Relaxed structures: Ag

Superlattices of Ag and Pt were built with (001) interfaces. Each has n planes of Ag and then n of Pt, and n was varied. Each stands free: its atoms and lattice relaxed, so the two kinds of layer share one in-plane lattice. The two pure crystals are given unstrained, in the same structure.

Ag (Fm-3m), relaxed in MS2 (VASP):
{"group": "Fm-3m", "cell": {"a": 4.066}, "sites": [["Ag", "4a", 0, 0, 0]]}

Ag (Fm-3m), relaxed in HSEsol+SOC (our DFT code):
{"group": "Fm-3m", "cell": {"a": 4.068}, "sites": [["Ag", "4a", 0, 0, 0]]}

AgPt (P4/mmm), 1 + 1 superlattice, relaxed in r2SCAN (our DFT code):
{"group": "P4/mmm", "cell": {"a": 2.767, "c": 4.222}, "sites": [["Ag", "1d", 0.5, 0.5, 0.5], ["Pt", "1a", 0, 0, 0]]}

AgPt (P4/mmm), 1 + 1 superlattice, relaxed in optB86b-vdW (VASP):
{"group": "P4/mmm", "cell": {"a": 2.772, "c": 4.2}, "sites": [["Ag", "1d", 0.5, 0.5, 0.5], ["Pt", "1a", 0, 0, 0]]}

AgPt (P4/mmm), 1 + 1 superlattice, relaxed in MS-B86bl (VASP):
{"group": "P4/mmm", "cell": {"a": 2.751, "c": 4.195}, "sites": [["Ag", "1d", 0.5, 0.5, 0.5], ["Pt", "1a", 0, 0, 0]]}

AgPt (P4/mmm), 1 + 1 superlattice, relaxed in HSE06 (our DFT code):
{"group": "P4/mmm", "cell": {"a": 2.779, "c": 4.202}, "sites": [["Ag", "1d", 0.5, 0.5, 0.5], ["Pt", "1a", 0, 0, 0]]}

AgPt (P4/mmm), 1 + 1 superlattice, relaxed in HSEsol+SOC (our DFT code):
{"group": "P4/mmm", "cell": {"a": 2.742, "c": 4.161}, "sites": [["Ag", "1d", 0.5, 0.5, 0.5], ["Pt", "1a", 0, 0, 0]]}

AgPt (P4/nmm), 2 + 2 superlattice, relaxed in r2SCAN (our DFT code):
{"group": "P4/nmm", "origin": 2, "cell": {"a": 2.794, "c": 8.26}, "sites": [["Ag", "2c", 0.25, 0.25, 0.63], ["Pt", "2c", 0.25, 0.25, 0.1193]]}

AgPt (P4/nmm), 2 + 2 superlattice, relaxed in PBEsol (our DFT code):
{"group": "P4/nmm", "origin": 2, "cell": {"a": 2.774, "c": 8.163}, "sites": [["Ag", "2c", 0.25, 0.25, 0.629], ["Pt", "2c", 0.25, 0.25, 0.1197]]}

AgPt (P4/nmm), 2 + 2 superlattice, relaxed in MS-B86bl (VASP):
{"group": "P4/nmm", "origin": 2, "cell": {"a": 2.777, "c": 8.227}, "sites": [["Ag", "2c", 0.25, 0.25, 0.6308], ["Pt", "2c", 0.25, 0.25, 0.1177]]}

AgPt (P4/nmm), 2 + 2 superlattice, relaxed in HSE06 (our DFT code):
{"group": "P4/nmm", "origin": 2, "cell": {"a": 2.796, "c": 8.293}, "sites": [["Ag", "2c", 0.25, 0.25, 0.6316], ["Pt", "2c", 0.25, 0.25, 0.1179]]}

AgPt (P4/nmm), 2 + 2 superlattice, relaxed in HSEsol+SOC (our DFT code):
{"group": "P4/nmm", "origin": 2, "cell": {"a": 2.766, "c": 8.177}, "sites": [["Ag", "2c", 0.25, 0.25, 0.6303], ["Pt", "2c", 0.25, 0.25, 0.1187]]}

AgPt (P4/mmm), 3 + 3 superlattice, relaxed in r2SCAN (our DFT code):
{"group": "P4/mmm", "cell": {"a": 2.798, "c": 12.371}, "sites": [["Ag", "1b", 0, 0, 0.5], ["Ag", "2h", 0.5, 0.5, 0.3264], ["Pt", "1c", 0.5, 0.5, 0], ["Pt", "2g", 0, 0, 0.1584]]}

AgPt (P4/mmm), 3 + 3 superlattice, relaxed in PBEsol (our DFT code):
{"group": "P4/mmm", "cell": {"a": 2.779, "c": 12.215}, "sites": [["Ag", "1b", 0, 0, 0.5], ["Ag", "2h", 0.5, 0.5, 0.3277], ["Pt", "1c", 0.5, 0.5, 0], ["Pt", "2g", 0, 0, 0.1595]]}

AgPt (P4/mmm), 3 + 3 superlattice, relaxed in MS-B86bl (VASP):
{"group": "P4/mmm", "cell": {"a": 2.782, "c": 12.322}, "sites": [["Ag", "1b", 0, 0, 0.5], ["Ag", "2h", 0.5, 0.5, 0.3254], ["Pt", "1c", 0.5, 0.5, 0], ["Pt", "2g", 0, 0, 0.157]]}

AgPt (P4/mmm), 3 + 3 superlattice, relaxed in HSE06 (our DFT code):
{"group": "P4/mmm", "cell": {"a": 2.808, "c": 12.332}, "sites": [["Ag", "1b", 0, 0, 0.5], ["Ag", "2h", 0.5, 0.5, 0.3243], ["Pt", "1c", 0.5, 0.5, 0], ["Pt", "2g", 0, 0, 0.1563]]}

AgPt (P4/mmm), 3 + 3 superlattice, relaxed in HSEsol+SOC (our DFT code):
{"group": "P4/mmm", "cell": {"a": 2.779, "c": 12.17}, "sites": [["Ag", "1b", 0, 0, 0.5], ["Ag", "2h", 0.5, 0.5, 0.3261], ["Pt", "1c", 0.5, 0.5, 0], ["Pt", "2g", 0, 0, 0.1581]]}

AgPt (P4/nmm), 4 + 4 superlattice, relaxed in r2SCAN (our DFT code):
{"group": "P4/nmm", "origin": 2, "cell": {"a": 2.81, "c": 16.369}, "sites": [["Ag", "2c", 0.25, 0.25, 0.4348], ["Ag", "2c", 0.25, 0.25, 0.6957], ["Pt", "2c", 0.25, 0.25, 0.1782], ["Pt", "2c", 0.25, 0.25, 0.9409]]}

AgPt (P4/nmm), 4 + 4 superlattice, relaxed in PBEsol (our DFT code):
{"group": "P4/nmm", "origin": 2, "cell": {"a": 2.789, "c": 16.183}, "sites": [["Ag", "2c", 0.25, 0.25, 0.4353], ["Ag", "2c", 0.25, 0.25, 0.6943], ["Pt", "2c", 0.25, 0.25, 0.1795], ["Pt", "2c", 0.25, 0.25, 0.9403]]}

AgPt (P4/nmm), 4 + 4 superlattice, relaxed in MS-B86bl (VASP):
{"group": "P4/nmm", "origin": 2, "cell": {"a": 2.796, "c": 16.281}, "sites": [["Ag", "2c", 0.25, 0.25, 0.4344], ["Ag", "2c", 0.25, 0.25, 0.697], ["Pt", "2c", 0.25, 0.25, 0.1765], ["Pt", "2c", 0.25, 0.25, 0.9413]]}

AgPt (P4/nmm), 4 + 4 superlattice, relaxed in HSE06 (our DFT code):
{"group": "P4/nmm", "origin": 2, "cell": {"a": 2.817, "c": 16.383}, "sites": [["Ag", "2c", 0.25, 0.25, 0.4338], ["Ag", "2c", 0.25, 0.25, 0.6987], ["Pt", "2c", 0.25, 0.25, 0.175], ["Pt", "2c", 0.25, 0.25, 0.9423]]}

AgPt (P4/nmm), 4 + 4 superlattice, relaxed in HSEsol+SOC (our DFT code):
{"group": "P4/nmm", "origin": 2, "cell": {"a": 2.786, "c": 16.183}, "sites": [["Ag", "2c", 0.25, 0.25, 0.4345], ["Ag", "2c", 0.25, 0.25, 0.6966], ["Pt", "2c", 0.25, 0.25, 0.177], ["Pt", "2c", 0.25, 0.25, 0.9413]]}

Pt (Fm-3m), relaxed in MS-B86bl (VASP):
{"group": "Fm-3m", "cell": {"a": 3.909}, "sites": [["Pt", "4a", 0, 0, 0]]}

Pt (Fm-3m), relaxed in HSEsol+SOC (our DFT code):
{"group": "Fm-3m", "cell": {"a": 3.898}, "sites": [["Pt", "4a", 0, 0, 0]]}
